Trigonal MgLa3Al2 from first principles

The starting structure is a calculated one from the Alexandria database (agm005790854).

Method
We optimised the atoms and lattice with plane-wave r2SCAN in our DFT code, keeping the symmetry. We then ran the hybrid HSE06 (our DFT code) on the result. For comparison we relaxed it with PBEsol (our DFT code).

Computing times, on virtual CPUs of a shared AMD EPYC server
Method | k-points | One run
r2SCAN (our DFT code) | 7×7×3 | 72 s on 1 CPU
r2SCAN (VASP) | 7×7×3 | not given
PBEsol (our DFT code) | 7×7×3 | 40 s on 1 CPU
r2SCAN+D4 (our DFT code) | 7×7×3 | 57 s on 1 CPU
HSE06 (our DFT code) | 7×7×3 | 69 s on 8 CPUs
One run is the wall time to compute the 12-atom cell from scratch, at fixed geometry with those k-points, plus any analysis of its bands, orbitals and charges, which differs between methods.

HSE06 tends to make a metal's bands too wide and its moments too large, so a GGA is often nearer to measurement. The density of states is a broadened average over interpolated bands, and can be 20% or more from the value at the Fermi level itself.

Structure
{"space_group": "P-3m1 (No. 164)", "abc_angstrom": [5.461, 5.461, 13.388], "angles": [90, 90, 120], "sites": [["Mg", "2d", 0.3333, 0.6667, 0.3284], ["Al", "1a", 0, 0, 0], ["Al", "1b", 0, 0, 0.5], ["Al", "2d", 0.6667, 0.3333, 0.175], ["La", "2c", 0, 0, 0.2422], ["La", "2d", 0.3333, 0.6667, 0.0751], ["La", "2d", 0.6667, 0.3333, 0.4183]]}

Properties
Property | Method and value
Formation energy (eV/atom) | r2SCAN gives −0.315, PBEsol gives −0.269
Volume per atom (Å³) | r2SCAN gives 28.81, PBEsol gives 27.32
Bulk modulus (GPa) | PBEsol gives 46
Density of states within 0.4 eV of E_F (states/eV per atom) | r2SCAN gives 0.69, HSE06 gives 0.55, PBEsol gives 0.74
Shear modulus (GPa) | PBEsol gives 27
Debye temperature from elasticity (K) | PBEsol gives 256

It has no band gap in r2SCAN, and the states at the Fermi level are mainly La d. It has none in HSE06 either.

Stability
At 0 K, PBEsol finds no imaginary vibration at the zone centre.